Relaxed structures: TaSi3C4

A uniaxial stress strained TaSi3C4 along [11-20]. Positive strain is tensile. Indices refer to the conventional cell of the ordered crystal (P3m1). The atoms and the rest of the lattice relaxed, so that the only stress is the imposed one.

TaSi3C4 (P3m1), -0.8% uniaxial strain along [11-20], relaxed in PBEsol (GPAW):
{"group": "Cm", "cell": {"a": 5.442, "b": 3.111, "c": 21.161, "beta": 90.12}, "sites": [["C", "2a", 0.0007, 0, 0.9928], ["C", "2a", 0.0026, 0, 0.2299], ["C", "2a", 0.1662, 0.5, 0.6367], ["C", "2a", 0.17, 0.5, 0.112], ["C", "2a", 0.3316, 0, 0.8743], ["C", "2a", 0.3321, 0, 0.3746], ["C", "2a", 0.4969, 0.5, 0.5184], ["C", "2a", 0.4989, 0.5, 0.7551], ["Si", "2a", 0.0028, 0, 0.1407], ["Si", "2a", 0.1649, 0.5, 0.546], ["Si", "2a", 0.1684, 0.5, 0.0218], ["Si", "2a", 0.3317, 0, 0.7841], ["Si", "2a", 0.4989, 0.5, 0.6651], ["Si", "2a", 0.4994, 0.5, 0.9029], ["Ta", "2a", 0.0003, 0, 0.417], ["Ta", "2a", 0.3345, 0, 0.2768]]}

TaSi3C4 (P3m1), +0.8% uniaxial strain along [11-20], relaxed in PBEsol (GPAW):
{"group": "Cm", "cell": {"a": 5.423, "b": 3.161, "c": 21.105, "beta": 90.06}, "sites": [["C", "2a", 0.0003, 0, 0.993], ["C", "2a", 0.0013, 0, 0.2306], ["C", "2a", 0.165, 0.5, 0.8744], ["C", "2a", 0.1658, 0.5, 0.375], ["C", "2a", 0.3338, 0, 0.6365], ["C", "2a", 0.3358, 0, 0.1124], ["C", "2a", 0.4982, 0.5, 0.5181], ["C", "2a", 0.4993, 0.5, 0.755], ["Si", "2a", 0.0019, 0, 0.1409], ["Si", "2a", 0.1653, 0.5, 0.7839], ["Si", "2a", 0.3326, 0, 0.5455], ["Si", "2a", 0.3346, 0, 0.0219], ["Si", "2a", 0.4992, 0.5, 0.9028], ["Si", "2a", 0.4997, 0.5, 0.6647], ["Ta", "2a", 0.0005, 0, 0.4165], ["Ta", "2a", 0.1666, 0.5, 0.2768]]}

TaSi3C4 (P3m1), +1.6% uniaxial strain along [11-20], relaxed in PBEsol (GPAW):
{"group": "Cm", "cell": {"a": 5.414, "b": 3.186, "c": 21.075, "beta": 90.16}, "sites": [["C", "2a", 0.0018, 0, 0.245], ["C", "2a", 0.0048, 0, 0.482], ["C", "2a", 0.161, 0.5, 0.8874], ["C", "2a", 0.1666, 0.5, 0.3636], ["C", "2a", 0.3351, 0, 0.6248], ["C", "2a", 0.3368, 0, 0.1256], ["C", "2a", 0.4963, 0.5, 0.7691], ["C", "2a", 0.499, 0.5, 0.0069], ["Si", "2a", 0.0012, 0, 0.3355], ["Si", "2a", 0.0016, 0, 0.0972], ["Si", "2a", 0.1638, 0.5, 0.978], ["Si", "2a", 0.1691, 0.5, 0.4547], ["Si", "2a", 0.3364, 0, 0.2162], ["Si", "2a", 0.4954, 0.5, 0.8589], ["Ta", "2a", 0.3323, 0, 0.7231], ["Ta", "2a", 0.4988, 0.5, 0.5838]]}

TaSi3C4 (P3m1), +1.6% uniaxial strain along [11-20], other dimensions held, relaxed in PBEsol (GPAW):
{"group": "Cm", "cell": {"a": 5.432, "b": 3.186, "c": 21.134, "beta": 90.0}, "sites": [["C", "2a", 0.0003, 0, 0.0068], ["C", "2a", 0.0016, 0, 0.769], ["C", "2a", 0.164, 0.5, 0.1256], ["C", "2a", 0.1649, 0.5, 0.6248], ["C", "2a", 0.3348, 0, 0.3637], ["C", "2a", 0.3368, 0, 0.8874], ["C", "2a", 0.4981, 0.5, 0.4822], ["C", "2a", 0.4993, 0.5, 0.2451], ["Si", "2a", 0.0002, 0, 0.3355], ["Si", "2a", 0.0023, 0, 0.8588], ["Si", "2a", 0.1648, 0.5, 0.2162], ["Si", "2a", 0.333, 0, 0.4548], ["Si", "2a", 0.3349, 0, 0.978], ["Si", "2a", 0.4987, 0.5, 0.0972], ["Ta", "2a", 0.0005, 0, 0.5839], ["Ta", "2a", 0.1658, 0.5, 0.7231]]}
